Relaxed structures: PtSi

Shear strain was applied to PtSi between [100] and [001]. The strain is the decrease of the right angle between them, in hundredths of a radian. Only the atoms relaxed in the strained cells.

PtSi (Pnma), +1.2% shear strain between [100] and [001], relaxed in PBEsol (VASP):
{"group": "P2_1/m", "cell": {"a": 5.573, "b": 3.61, "c": 5.923, "beta": 90.69}, "sites": [["Pt", "2e", 0.0021, 0.25, 0.8076], ["Pt", "2e", 0.4981, 0.75, 0.3082], ["Si", "2e", 0.1783, 0.75, 0.5845], ["Si", "2e", 0.323, 0.25, 0.0842]]}

PtSi (Pnma), +2.4% shear strain between [100] and [001], relaxed in PBEsol (VASP):
{"group": "P2_1/m", "cell": {"a": 5.573, "b": 3.61, "c": 5.923, "beta": 91.38}, "sites": [["Pt", "2e", 0.0022, 0.25, 0.8073], ["Pt", "2e", 0.4983, 0.75, 0.3086], ["Si", "2e", 0.1789, 0.75, 0.5848], ["Si", "2e", 0.3238, 0.25, 0.0841]]}

PtSi (Pnma), +3.6% shear strain between [100] and [001], relaxed in PBEsol (VASP):
{"group": "P2_1/m", "cell": {"a": 5.574, "b": 3.61, "c": 5.924, "beta": 92.06}, "sites": [["Pt", "2e", 0.0022, 0.25, 0.807], ["Pt", "2e", 0.4985, 0.75, 0.309], ["Si", "2e", 0.1795, 0.75, 0.585], ["Si", "2e", 0.3246, 0.25, 0.084]]}
